Relaxed structures: SnC

One point defect at a time was put into SnC: Sn vacancy; H interstitial. The perfect cell has 32 atoms. Its lattice was held, and the atoms relaxed.

A neutral Sn vacancy in SnC (F-43m), 32-atom cell, spin-polarized, relaxed in LDA (VASP):
{"group": "I-43m", "cell": {"a": 10.001}, "sites": [["C", "8c", 0.1354, 0.1354, 0.1354], ["C", "24g", 0.1241, 0.375, 0.375], ["Sn", "6b", 0, 0, 0.5], ["Sn", "24g", 0.0019, 0.249, 0.751]]}

A neutral H interstitial in SnC (F-43m), 32-atom cell, relaxed in LDA (VASP):
{"group": "R3m", "cell": {"a": 14.143, "c": 8.661}, "sites": [["C", "3a", 0, 0, 0.1811], ["C", "9b", 0.0852, 0.1704, 0.9221], ["C", "9b", 0.1669, 0.0834, 0.5931], ["C", "9b", 0.167, 0.334, 0.591], ["C", "18c", 0.0825, 0.4156, 0.9272], ["H", "3a", 0, 0, 0.0518], ["Sn", "3a", 0, 0, 0.509], ["Sn", "9b", 0.0871, 0.1742, 0.1731], ["Sn", "9b", 0.1663, 0.0832, 0.8426], ["Sn", "9b", 0.1676, 0.3352, 0.8396], ["Sn", "18c", 0.0006, 0.2499, 0.5101]]}
